Relaxed structures: Hf4ZrS9Se

One point defect at a time was put into Hf4ZrS9Se: Hf vacancy (site 2 of 4); Hf interstitial. The perfect cell has 60 atoms. Its lattice was held, and the atoms relaxed.

A neutral Hf vacancy (site 2 of 4) in Hf4ZrS9Se (P3m1), 60-atom cell, relaxed in r2SCAN+D3(BJ) (doubtful: the cell, or its vacuum, may be too small for this result):
59
Lattice="7.2997 0 0 -3.6498 -6.3217 0 0 0 -29.516" pbc="T T T"
S 1.833 -5.667 -28.354
S -1.819 -5.639 -28.315
S 0.006 -2.496 -28.302
S 3.66 -2.496 -28.305
Se 1.883 -4.074 -25.51
Se 0.133 -5.63 -25.06
Se 3.562 -5.691 -25.017
Se 5.447 -2.729 -24.924
Hf 5.459 -0.7 -23.246
Hf -0.128 -3.775 -23.099
Hf 3.742 -3.771 -23.095
S 0.118 -1.582 -22.17
S 3.513 -1.584 -22.15
S -1.835 -4.844 -21.866
S 1.807 -4.832 -21.912
S -0.004 -6.104 -19.006
S 3.644 -6.105 -19.007
S 1.82 -2.939 -19.006
S 5.47 -2.936 -19.003
Hf -0.005 -3.997 -17.586
Hf 3.646 -3.997 -17.586
Hf 1.82 -0.837 -17.587
Hf 5.47 -0.837 -17.582
S -1.83 -5.054 -16.16
S 1.82 -5.052 -16.158
S -0.003 -1.893 -16.158
S 3.643 -1.893 -16.158
S 0 -6.301 -13.244
S 3.65 -6.301 -13.244
S 1.825 -3.14 -13.244
S 5.474 -3.141 -13.244
Zr 0 -4.197 -11.801
Zr 3.649 -4.197 -11.801
Zr 1.825 -1.036 -11.8
Zr 5.474 -1.036 -11.801
S 1.825 -5.254 -10.35
S -1.825 -5.253 -10.35
S 0 -2.093 -10.35
S 3.65 -2.093 -10.35
S -1.822 -3.339 -7.436
S 1.828 -3.339 -7.436
S 0.003 -0.178 -7.436
S 3.653 -0.178 -7.436
Hf 0.003 -4.395 -6.016
Hf 3.653 -4.395 -6.016
Hf 1.828 -1.234 -6.017
Hf 5.478 -1.234 -6.016
S -1.822 -5.452 -4.589
S 1.828 -5.452 -4.589
S 0.003 -2.291 -4.589
S 3.653 -2.291 -4.589
S -1.817 -3.541 -1.66
S 1.832 -3.531 -1.647
S 0.014 -0.388 -1.649
S 3.651 -0.387 -1.647
Hf 0.006 -4.598 -0.238
Hf 3.659 -4.598 -0.241
Hf 1.832 -1.433 -0.207
Hf 5.482 -1.443 -0.238

A neutral Hf vacancy (site 2 of 4) in Hf4ZrS9Se (P3m1), 60-atom cell, relaxed in rVV10 (doubtful: the cell, or its vacuum, may be too small for this result):
59
Lattice="7.3756 0 0 -3.6878 -6.3875 0 0 0 -29.415" pbc="T T T"
S -1.84 -5.695 -28.19
S 1.851 -5.727 -28.239
S 0.004 -2.523 -28.174
S 3.698 -2.523 -28.178
Se 1.912 -4.071 -25.451
Se 3.613 -5.755 -24.954
Se 0.125 -5.685 -25.004
Se 5.496 -2.755 -24.882
Hf 5.514 -0.715 -23.17
Hf -0.127 -3.818 -23.012
Hf 3.778 -3.812 -23.004
S 0.13 -1.592 -22.089
S 3.544 -1.597 -22.055
S -1.852 -4.906 -21.769
S 1.824 -4.886 -21.813
S -0.004 -6.173 -18.967
S 3.682 -6.174 -18.968
S 1.839 -2.974 -18.966
S 5.527 -2.971 -18.962
Hf -0.005 -4.044 -17.527
Hf 3.684 -4.044 -17.529
Hf 1.839 -0.851 -17.53
Hf 5.527 -0.851 -17.524
S -1.849 -5.112 -16.084
S 1.84 -5.11 -16.082
S -0.003 -1.918 -16.082
S 3.681 -1.918 -16.082
S 0 -6.367 -13.22
S 3.688 -6.367 -13.22
S 1.844 -3.174 -13.219
S 5.532 -3.174 -13.22
Zr 0 -4.241 -11.761
Zr 3.688 -4.241 -11.761
Zr 1.844 -1.047 -11.761
Zr 5.532 -1.047 -11.761
S -1.843 -5.309 -10.295
S 1.844 -5.309 -10.295
S 0 -2.115 -10.295
S 3.688 -2.115 -10.295
S -1.841 -3.371 -7.43
S 1.846 -3.371 -7.431
S 0.002 -0.177 -7.431
S 3.691 -0.177 -7.431
Hf 0.003 -4.438 -5.992
Hf 3.69 -4.438 -5.992
Hf 1.846 -1.244 -5.993
Hf 5.534 -1.244 -5.992
S -1.841 -5.507 -4.547
S 1.846 -5.506 -4.546
S 0.003 -2.312 -4.548
S 3.69 -2.312 -4.547
S -1.836 -3.577 -1.675
S 1.849 -3.564 -1.661
S 0.014 -0.394 -1.662
S 3.686 -0.393 -1.66
Hf 0.005 -4.645 -0.237
Hf 3.696 -4.645 -0.242
Hf 5.538 -1.456 -0.235
Hf 1.85 -1.446 -0.194

A neutral Hf interstitial in Hf4ZrS9Se (P3m1), 60-atom cell, spin-polarized, relaxed in r2SCAN+D3(BJ):
{"group": "P3m1", "cell": {"a": 7.3, "c": 29.516}, "sites": [["Hf", "1a", 0, 0, 0.0061], ["Hf", "1a", 0, 0, 0.2014], ["Hf", "1a", 0, 0, 0.5979], ["Hf", "1a", 0, 0, 0.7966], ["Hf", "1a", 0, 0, 0.9033], ["Hf", "3d", 0, 0.5, 0.5978], ["Hf", "3d", 0.008, 0.504, 0.0039], ["Hf", "3d", 0.5, 0, 0.2016], ["Hf", "3d", 0.5045, 0.009, 0.7937], ["S", "1b", "1/3", "2/3", 0.1532], ["S", "1b", "1/3", "2/3", 0.3505], ["S", "1b", "1/3", "2/3", 0.5496], ["S", "1b", "1/3", "2/3", 0.7491], ["S", "1b", "1/3", "2/3", 0.9536], ["S", "1c", "2/3", "1/3", 0.0493], ["S", "1c", "2/3", "1/3", 0.2498], ["S", "1c", "2/3", "1/3", 0.4489], ["S", "1c", "2/3", "1/3", 0.6462], ["S", "3d", 0.1665, 0.333, 0.2497], ["S", "3d", 0.1667, 0.3333, 0.4489], ["S", "3d", 0.1668, 0.3335, 0.6463], ["S", "3d", 0.1682, 0.3364, 0.0528], ["S", "3d", 0.33, 0.165, 0.7469], ["S", "3d", 0.3332, 0.1666, 0.5496], ["S", "3d", 0.3333, 0.1667, 0.953], ["S", "3d", 0.3333, 0.1667, 0.3505], ["S", "3d", 0.3336, 0.1668, 0.1531], ["Se", "1c", "2/3", "1/3", 0.8505], ["Se", "3d", 0.1724, 0.3449, 0.8516], ["Zr", "1a", 0, 0, 0.3997], ["Zr", "3d", 0.5, 0, 0.3997]]}

A neutral Hf interstitial in Hf4ZrS9Se (P3m1), 60-atom cell, spin-polarized, relaxed in rVV10:
{"group": "P3m1", "cell": {"a": 7.376, "c": 29.415}, "sites": [["Hf", "1b", "1/3", "2/3", 0.0082], ["Hf", "1b", "1/3", "2/3", 0.2021], ["Hf", "1b", "1/3", "2/3", 0.5972], ["Hf", "1b", "1/3", "2/3", 0.7951], ["Hf", "1b", "1/3", "2/3", 0.9035], ["Hf", "3d", 0.3236, 0.1618, 0.792], ["Hf", "3d", 0.3333, 0.1667, 0.2023], ["Hf", "3d", "1/3", "1/6", 0.5971], ["Hf", "3d", 0.3414, 0.1707, 0.0053], ["S", "1a", 0, 0, 0.0514], ["S", "1a", 0, 0, 0.2513], ["S", "1a", 0, 0, 0.4495], ["S", "1a", 0, 0, 0.6463], ["S", "1c", "2/3", "1/3", 0.1532], ["S", "1c", "2/3", "1/3", 0.3498], ["S", "1c", "2/3", "1/3", 0.5481], ["S", "1c", "2/3", "1/3", 0.7469], ["S", "1c", "2/3", "1/3", 0.954], ["S", "3d", 0.0004, 0.5002, 0.2512], ["S", "3d", 0.1665, 0.3329, 0.1529], ["S", "3d", 0.1665, 0.3331, 0.9536], ["S", "3d", 0.1667, 0.3333, 0.3498], ["S", "3d", 0.1667, 0.3335, 0.5481], ["S", "3d", 0.1685, 0.3369, 0.7445], ["S", "3d", 0.5, 0, 0.4495], ["S", "3d", 0.5001, 0.0002, 0.6464], ["S", "3d", 0.5017, 0.0034, 0.0551], ["Se", "1a", 0, 0, 0.8504], ["Se", "3d", 0.5064, 0.0128, 0.8513], ["Zr", "1b", "1/3", "2/3", 0.3996], ["Zr", "3d", 0.3333, "1/6", 0.3996]]}
